Cubic TiV4Cr from first principles

This crystal was derived from TiV4W (F-43m) by replacing W by Cr.

PBEsol: plane-wave DFT (our DFT code), gave the structure
HSE06: hybrid DFT (our DFT code), relaxed for itself
PET-OMat-S: machine-learned potential, relaxed for itself
r2SCAN: meta-GGA DFT (VASP), relaxed for itself

Computing times, on virtual CPUs of a shared AMD EPYC server
Method | k-points | One run
PBEsol (our DFT code) | 9×9×9 | 19 s on 1 CPU
r2SCAN (VASP) | 9×9×9 | not given
OFR2 (VASP) | 9×9×9 | not given
HSEsol (our DFT code) | 7×7×7 | 40 s on 4 CPUs
HSE06 (our DFT code) | 7×7×7 | 46 s on 4 CPUs
RPA@r2SCAN (VASP) | n/a | not given
PET-OMat-S | n/a | under 1 s on 1 CPU
One run is the wall time to compute the 6-atom cell from scratch, at fixed geometry with those k-points, plus any analysis of its bands, orbitals and charges, which differs between methods. The RPA's time for a cell covers about twenty starts of its program, on the primitive cell and several k-meshes, which count as one run.

The properties listed below are for a state with no moment on Cr. HSE06 tends to make a metal's bands too wide and its moments too large, so a GGA is often nearer to measurement. The density of states is a broadened average over interpolated bands, and can be 20% or more from the value at the Fermi level itself. A review of the runs doubts the formation energy, density of states and volume per atom from r2SCAN (VASP), as a missing or small moment may come from starting with too little spin, or none.

Property | PBEsol | HSE06 | PET-OMat-S | r2SCAN
Formation energy (eV/atom) | 0.144 | 0.336 | 0.140 | 0.214
Volume per atom (Å³) | 13.50 | 13.51 | 14.01 | 13.82
Bulk modulus (GPa) | 184 | n/a | 159 | n/a
Density of states at E_F (states/eV per atom) | 1.53 | 1.15 | n/a | 1.58
Shear modulus (GPa) | 32 | n/a | 38 | n/a
Debye temperature from elasticity (K) | 324 | n/a | 351 | n/a
Highest phonon at Γ (cm⁻¹) | 415 | 384 | 393 | n/a

It has no band gap in PBEsol. It has none in HSEsol or HSE06 either.

At 0 K, PBEsol finds no imaginary vibration at the zone centre, though HSE06 finds it unstable, with imaginary vibration at the zone centre (down to 71i cm⁻¹). In PBEsol it is unstable against its elements. The RPA's numerical error is about 5 meV per atom in a crystal with a clear gap and 15 in one without, or at times three times that, so it doesn't resolve smaller differences. Its formation energies count from magnetic elements whose own energies can be 0.1 to 0.2 eV per atom off. In RPA@r2SCAN (VASP), at the PBEsol geometry and so with some strain energy, this crystal's formation energy from the elements is 0.156 eV/atom.

The crystal is cubic (F-43m). Its primitive cell in JSON:
{"lattice_angstrom": [[0.0, 3.4344, 3.4344], [3.4344, 0.0, 3.4344], [3.4344, 3.4344, 0.0]], "species": ["Ti", "V", "V", "V", "V", "Cr"], "fractional": [[0.0, 0.0, 0.0], [0.3748, 0.8756, 0.3748], [0.3748, 0.3748, 0.8756], [0.3748, 0.3748, 0.3748], [0.8756, 0.3748, 0.3748], [0.75, 0.75, 0.75]]}